Crystal record: Ho6Ni6P17 (I-43m)

The starting structure is that of Ce6Ni6P17 (I-43m), with Ce replaced by Ho.

VASP relaxed the atoms and the lattice in PBE, with PBE PAW potentials (P, Ni_pv, Ho_3), a 520 eV cutoff, Gaussian smearing of 0.1 eV and 4×4×4 k-points along the computed cell's own vectors. The spins are collinear and spin–orbit coupling is left out, so no moment has an orbital part. An atom's moment is the part within a sphere round it, so the atoms' moments needn't add up to the cell's.

Computing times, on virtual CPUs of a shared Intel Xeon server
Method | k-points | Work | Runs | Total CPU time
PBE (VASP) | 4×4×4 | 1 cell of 29 atoms, relaxed | 4 | 4.1 h
A total includes any relaxation, mostly from another method's geometry, and further runs for band edges, spin states, other properties or references, whose cells and meshes can differ.

The 4f electrons of Ho are frozen in the core, as in Ho³⁺, so no computed moment includes theirs. By Hund's rules the free ion has 10 μB, from spin and orbit together, and a crystal's field can lower that. The PBE formation energy is against the pure elements, each relaxed by the same method, and has no fitted corrections. In a test on known compounds, such values lay typically 0.05 eV per atom from measured enthalpies, and over 0.18 in one case of ten. It doesn't show whether the crystal is stable against other compounds.

The crystal is cubic, I-43m (No. 217), with a = 9.906 Å. These and the sites are of the conventional cell, and the computed one has 29 atoms.

Element | Site | Position | Spin moment in PBE, without the 4f electrons of Ho (μB)
P | 24g | 0.0667, 0.2938, 0.2938 | 0.00
P | 8c | 0.2893, 0.2893, 0.2893 | 0.00
P | 2a | 0, 0, 0 | 0.00
Ni | 12d | 0, 1/4, 1/2 | 0.00
Ho | 12e | 0, 0, 0.2851 | 0.00

Net spin moment of the 29-atom cell, without the 4f electrons of Ho: PBE gives 0.00 μB
Formation energy: PBE gives −0.829 eV/atom
Volume: PBE gives 16.76 Å³ per atom

In PBE the state given has no atom with a moment of 0.1 μB or more, and no gap or one of under 0.1 eV. Its spins started with sizes of 1.5 μB on Ni. The crystal was first relaxed from a start with parallel spins, and two other patterns of signs were then tried at that geometry. Both ended with much the same moments as the first. An order that wasn't tried may lie lower. The relaxation kept the symmetry of the atoms and their starting spins. Any distortions of under 0.02 Å were then averaged out.